Relaxed structures: HgZnO2

A uniaxial stress strained HgZnO2 along [100]. Positive strain is tensile. Indices refer to the conventional cell of the ordered crystal (Cmmm). The atoms and the rest of the lattice relaxed, so that the only stress is the imposed one.

HgZnO2 (Cmmm), relaxed in LDA (VASP):
{"group": "Cmmm", "cell": {"a": 7.775, "b": 9.132, "c": 3.292}, "sites": [["Hg", "4i", 0, 0.3124, 0], ["O", "4g", 0.1906, 0.5, 0], ["O", "4j", 0, 0.1507, 0.5], ["Zn", "4h", 0.1807, 0, 0.5]]}

HgZnO2 (Cmmm), +1.2% uniaxial strain along [100], relaxed in PBE (GPAW):
{"group": "Cmmm", "cell": {"a": 8.148, "b": 9.261, "c": 3.377}, "sites": [["Hg", "4i", 0, 0.3141, 0], ["O", "4g", 0.1934, 0.5, 0], ["O", "4j", 0, 0.1514, 0.5], ["Zn", "4h", 0.1782, 0, 0.5]]}

HgZnO2 (Cmmm), +1.2% uniaxial strain along [100], relaxed in LDA (VASP):
{"group": "Cmmm", "cell": {"a": 7.868, "b": 9.115, "c": 3.274}, "sites": [["Hg", "4i", 0, 0.3134, 0], ["O", "4g", 0.1904, 0.5, 0], ["O", "4j", 0, 0.1499, 0.5], ["Zn", "4h", 0.1798, 0, 0.5]]}

HgZnO2 (Cmmm), +2.4% uniaxial strain along [100], relaxed in PBE (GPAW):
{"group": "Cmmm", "cell": {"a": 8.244, "b": 9.234, "c": 3.364}, "sites": [["Hg", "4i", 0, 0.315, 0], ["O", "4g", 0.1936, 0.5, 0], ["O", "4j", 0, 0.1509, 0.5], ["Zn", "4h", 0.1774, 0, 0.5]]}

HgZnO2 (Cmmm), +2.4% uniaxial strain along [100], relaxed in LDA (VASP):
{"group": "Cmmm", "cell": {"a": 7.961, "b": 9.094, "c": 3.256}, "sites": [["Hg", "4i", 0, 0.3143, 0], ["O", "4g", 0.1904, 0.5, 0], ["O", "4j", 0, 0.1493, 0.5], ["Zn", "4h", 0.1789, 0, 0.5]]}

HgZnO2 (Cmmm), +3.6% uniaxial strain along [100], relaxed in PBE (GPAW):
{"group": "Cmmm", "cell": {"a": 8.341, "b": 9.205, "c": 3.351}, "sites": [["Hg", "4i", 0, 0.316, 0], ["O", "4g", 0.1941, 0.5, 0], ["O", "4j", 0, 0.1505, 0.5], ["Zn", "4h", 0.1766, 0, 0.5]]}

HgZnO2 (Cmmm), +3.6% uniaxial strain along [100], relaxed in LDA (VASP):
{"group": "Cmmm", "cell": {"a": 8.055, "b": 9.071, "c": 3.24}, "sites": [["Hg", "4i", 0, 0.3154, 0], ["O", "4g", 0.1907, 0.5, 0], ["O", "4j", 0, 0.1487, 0.5], ["Zn", "4h", 0.1779, 0, 0.5]]}

HgZnO2 (Cmmm), +3.6% uniaxial strain along [100], relaxed in r2SCAN (VASP):
{"group": "Cmmm", "cell": {"a": 8.174, "b": 9.153, "c": 3.304}, "sites": [["Hg", "4i", 0, 0.316, 0], ["O", "4g", 0.1938, 0.5, 0], ["O", "4j", 0, 0.1504, 0.5], ["Zn", "4h", 0.1762, 0, 0.5]]}

HgZnO2 (Cmmm), +3.6% uniaxial strain along [100], other dimensions held, relaxed in PBE (GPAW):
{"group": "Cmmm", "cell": {"a": 8.341, "b": 9.286, "c": 3.392}, "sites": [["Hg", "4i", 0, 0.3154, 0], ["O", "4g", 0.1945, 0.5, 0], ["O", "4j", 0, 0.151, 0.5], ["Zn", "4h", 0.1766, 0, 0.5]]}

HgZnO2 (Cmmm), +3.6% uniaxial strain along [100], other dimensions held, relaxed in LDA (VASP):
{"group": "Cmmm", "cell": {"a": 8.055, "b": 9.132, "c": 3.292}, "sites": [["Hg", "4i", 0, 0.3146, 0], ["O", "4g", 0.1918, 0.5, 0], ["O", "4j", 0, 0.1497, 0.5], ["Zn", "4h", 0.1783, 0, 0.5]]}
